Computed properties of CaAuBi (P4/nmm)

CaAuBi was built from CaCuBi (P4/nmm) by replacing Cu by Au.

Method
The geometry is from r2SCAN (our DFT code, 500 eV cutoff) under symmetry constraints. Single-point runs followed with the hybrid HSE06 (VASP). Values from PBEsol (our DFT code) and the machine-learned potential PET-OMat-S follow a separate relaxation.

Computing times, on virtual CPUs of a shared AMD EPYC server
Method | k-points | One run
r2SCAN (our DFT code) | 7×7×5 | 38 s on 1 CPU
r2SCAN (VASP) | 7×7×5 | not given
PBEsol (our DFT code) | 7×7×5 | 22 s on 1 CPU
OFR2 (VASP) | 7×7×5 | not given
LAK (VASP) | 7×7×5 | not given
HSE06 (VASP) | 8×8×6 | not given
HSE03 (VASP) | 4×4×3 | not given
PET-OMat-S | n/a | under 1 s on 1 CPU
One run is the wall time to compute the 6-atom cell from scratch, at fixed geometry with those k-points, plus any analysis of its bands, orbitals and charges, which differs between methods. HSE06 (VASP) takes its exact exchange from every second k-point along each axis.

HSE06 tends to make a metal's bands too wide and its moments too large, so a GGA is often nearer to measurement. The density of states is a broadened average over interpolated bands, and can be 20% or more from the value at the Fermi level itself.

Structure
The crystal is tetragonal (P4/nmm). Its primitive cell in fractional coordinates:
a, b, c = 4.842, 4.842, 6.989 Å; α, β, γ = 90°, 90°, 90°
Ca 0.5 0 0.2728
Ca 0 0.5 0.7272
Au 0 0 0
Au 0.5 0.5 0
Bi 0.5 0 0.7453
Bi 0 0.5 0.2547

Properties
Property | r2SCAN | HSE06 | PBEsol | PET-OMat-S
Formation energy (eV/atom) | −0.671 | n/a | −0.617 | −0.591
Volume per atom (Å³) | 27.31 | n/a | 26.40 | 28.09
Bulk modulus (GPa) | n/a | n/a | 42 | 39
Density of states at E_F (states/eV per atom) | 0.21 | 0.13 | 0.27 | n/a
Shear modulus (GPa) | n/a | n/a | 11 | 10
Debye temperature from elasticity (K) | n/a | n/a | 124 | 117
Highest phonon at Γ (cm⁻¹) | n/a | n/a | 169 | 159

It has no band gap in r2SCAN. It has none in HSE06 either.

Stability
At 0 K, PBEsol finds no imaginary vibration at the zone centre, though PET-OMat-S finds a vibration that is very soft or unstable.